Relaxed structures: LaAuZn2Si

In LaAuZn2Si, every Au atom was replaced by Cu, Pd or Ag. Each began in the structure of LaAuZn2Si, and the atoms and the lattice relaxed within its symmetry.

LaCuZn2Si (Imm2), relaxed in PBEsol (GPAW):
{"group": "Imm2", "cell": {"a": 4.15, "b": 4.182, "c": 10.21}, "sites": [["Cu", "2b", 0, 0.5, 0.7396], ["La", "2a", 0, 0, 0.0018], ["Si", "2a", 0, 0, 0.619], ["Zn", "2a", 0, 0, 0.3792], ["Zn", "2b", 0, 0.5, 0.2497]]}

LaPdZn2Si (Imm2), relaxed in PBEsol (GPAW):
{"group": "Imm2", "cell": {"a": 4.237, "b": 4.283, "c": 10.108}, "sites": [["La", "2a", 0, 0, 0.0008], ["Pd", "2b", 0, 0.5, 0.7381], ["Si", "2a", 0, 0, 0.6208], ["Zn", "2a", 0, 0, 0.3811], ["Zn", "2b", 0, 0.5, 0.2486]]}

LaAgZn2Si (Imm2), relaxed in PBEsol (GPAW):
{"group": "Imm2", "cell": {"a": 4.194, "b": 4.269, "c": 10.59}, "sites": [["Ag", "2b", 0, 0.5, 0.7427], ["La", "2a", 0, 0, 0.0012], ["Si", "2a", 0, 0, 0.6119], ["Zn", "2a", 0, 0, 0.3845], ["Zn", "2b", 0, 0.5, 0.249]]}

LaCuZn2Si (Imm2), held on the lattice of LaAuZn2Si, relaxed in r2SCAN (VASP):
{"group": "Imm2", "cell": {"a": 4.267, "b": 4.3, "c": 10.55}, "sites": [["Cu", "2b", 0, 0.5, 0.7379], ["La", "2a", 0, 0, 0.002], ["Si", "2a", 0, 0, 0.6201], ["Zn", "2a", 0, 0, 0.3792], ["Zn", "2b", 0, 0.5, 0.2501]]}

LaCuZn2Si (Imm2), held on the lattice of LaAuZn2Si, relaxed in PBEsol (GPAW):
{"group": "Imm2", "cell": {"a": 4.226, "b": 4.25, "c": 10.516}, "sites": [["Cu", "2b", 0, 0.5, 0.7383], ["La", "2a", 0, 0, 0.0031], ["Si", "2a", 0, 0, 0.6188], ["Zn", "2a", 0, 0, 0.3791], ["Zn", "2b", 0, 0.5, 0.2499]]}
